Relaxed structures: KYHfTiO6

Hydrostatic pressure was applied to KYHfTiO6. The atoms and the lattice relaxed at each pressure.

KYHfTiO6 (F-43m), unstable to distortion according to a learned potential, relaxed in HSE06 (our DFT code):
{"group": "F-43m", "cell": {"a": 7.933}, "sites": [["Hf", "4b", 0, 0, 0.5], ["K", "4d", 0.25, 0.25, 0.75], ["O", "24f", 0, 0, 0.2429], ["Ti", "4a", 0, 0, 0], ["Y", "4c", 0.25, 0.25, 0.25]]}

KYHfTiO6 (F-43m), unstable to distortion according to a learned potential, relaxed in MS1 (VASP):
{"group": "F-43m", "cell": {"a": 7.964}, "sites": [["Hf", "4b", 0, 0, 0.5], ["K", "4d", 0.25, 0.25, 0.75], ["O", "24f", 0, 0, 0.2442], ["Ti", "4a", 0, 0, 0], ["Y", "4c", 0.25, 0.25, 0.25]]}

KYHfTiO6 (F-43m), at 2 GPa, relaxed in HSE06 (our DFT code):
{"group": "F-43m", "cell": {"a": 7.906}, "sites": [["Hf", "4b", 0, 0, 0.5], ["K", "4d", 0.25, 0.25, 0.75], ["O", "24f", 0, 0, 0.2429], ["Ti", "4a", 0, 0, 0], ["Y", "4c", 0.25, 0.25, 0.25]]}

KYHfTiO6 (F-43m), at 2 GPa, relaxed in PBEsol (our DFT code):
{"group": "F-43m", "cell": {"a": 7.893}, "sites": [["Hf", "4b", 0, 0, 0.5], ["K", "4d", 0.25, 0.25, 0.75], ["O", "24f", 0, 0, 0.2432], ["Ti", "4a", 0, 0, 0], ["Y", "4c", 0.25, 0.25, 0.25]]}

KYHfTiO6 (F-43m), at 2 GPa, relaxed in r2SCAN (our DFT code):
{"group": "F-43m", "cell": {"a": 7.916}, "sites": [["Hf", "4b", 0, 0, 0.5], ["K", "4d", 0.25, 0.25, 0.75], ["O", "24f", 0, 0, 0.2433], ["Ti", "4a", 0, 0, 0], ["Y", "4c", 0.25, 0.25, 0.25]]}

KYHfTiO6 (F-43m), at 2 GPa, relaxed in MS1 (VASP):
{"group": "F-43m", "cell": {"a": 7.936}, "sites": [["Hf", "4b", 0, 0, 0.5], ["K", "4d", 0.25, 0.25, 0.75], ["O", "24f", 0, 0, 0.2442], ["Ti", "4a", 0, 0, 0], ["Y", "4c", 0.25, 0.25, 0.25]]}

KYHfTiO6 (F-43m), at 4 GPa, relaxed in HSE06 (our DFT code):
{"group": "F-43m", "cell": {"a": 7.88}, "sites": [["Hf", "4b", 0, 0, 0.5], ["K", "4d", 0.25, 0.25, 0.75], ["O", "24f", 0, 0, 0.2429], ["Ti", "4a", 0, 0, 0], ["Y", "4c", 0.25, 0.25, 0.25]]}

KYHfTiO6 (F-43m), at 4 GPa, relaxed in PBEsol (our DFT code):
{"group": "F-43m", "cell": {"a": 7.866}, "sites": [["Hf", "4b", 0, 0, 0.5], ["K", "4d", 0.25, 0.25, 0.75], ["O", "24f", 0, 0, 0.2431], ["Ti", "4a", 0, 0, 0], ["Y", "4c", 0.25, 0.25, 0.25]]}

KYHfTiO6 (F-43m), at 4 GPa, relaxed in r2SCAN (our DFT code):
{"group": "F-43m", "cell": {"a": 7.89}, "sites": [["Hf", "4b", 0, 0, 0.5], ["K", "4d", 0.25, 0.25, 0.75], ["O", "24f", 0, 0, 0.2433], ["Ti", "4a", 0, 0, 0], ["Y", "4c", 0.25, 0.25, 0.25]]}

KYHfTiO6 (F-43m), at 4 GPa, relaxed in MS1 (VASP):
{"group": "F-43m", "cell": {"a": 7.909}, "sites": [["Hf", "4b", 0, 0, 0.5], ["K", "4d", 0.25, 0.25, 0.75], ["O", "24f", 0, 0, 0.2441], ["Ti", "4a", 0, 0, 0], ["Y", "4c", 0.25, 0.25, 0.25]]}

KYHfTiO6 (F-43m), at 8 GPa, relaxed in HSE06 (our DFT code):
{"group": "F-43m", "cell": {"a": 7.832}, "sites": [["Hf", "4b", 0, 0, 0.5], ["K", "4d", 0.25, 0.25, 0.75], ["O", "24f", 0, 0, 0.2428], ["Ti", "4a", 0, 0, 0], ["Y", "4c", 0.25, 0.25, 0.25]]}

KYHfTiO6 (F-43m), at 8 GPa, relaxed in PBEsol (our DFT code):
{"group": "F-43m", "cell": {"a": 7.817}, "sites": [["Hf", "4b", 0, 0, 0.5], ["K", "4d", 0.25, 0.25, 0.75], ["O", "24f", 0, 0, 0.2431], ["Ti", "4a", 0, 0, 0], ["Y", "4c", 0.25, 0.25, 0.25]]}

KYHfTiO6 (F-43m), at 8 GPa, relaxed in r2SCAN (our DFT code):
{"group": "F-43m", "cell": {"a": 7.842}, "sites": [["Hf", "4b", 0, 0, 0.5], ["K", "4d", 0.25, 0.25, 0.75], ["O", "24f", 0, 0, 0.2432], ["Ti", "4a", 0, 0, 0], ["Y", "4c", 0.25, 0.25, 0.25]]}

KYHfTiO6 (F-43m), at 8 GPa, relaxed in MS1 (VASP):
{"group": "F-43m", "cell": {"a": 7.859}, "sites": [["Hf", "4b", 0, 0, 0.5], ["K", "4d", 0.25, 0.25, 0.75], ["O", "24f", 0, 0, 0.2441], ["Ti", "4a", 0, 0, 0], ["Y", "4c", 0.25, 0.25, 0.25]]}
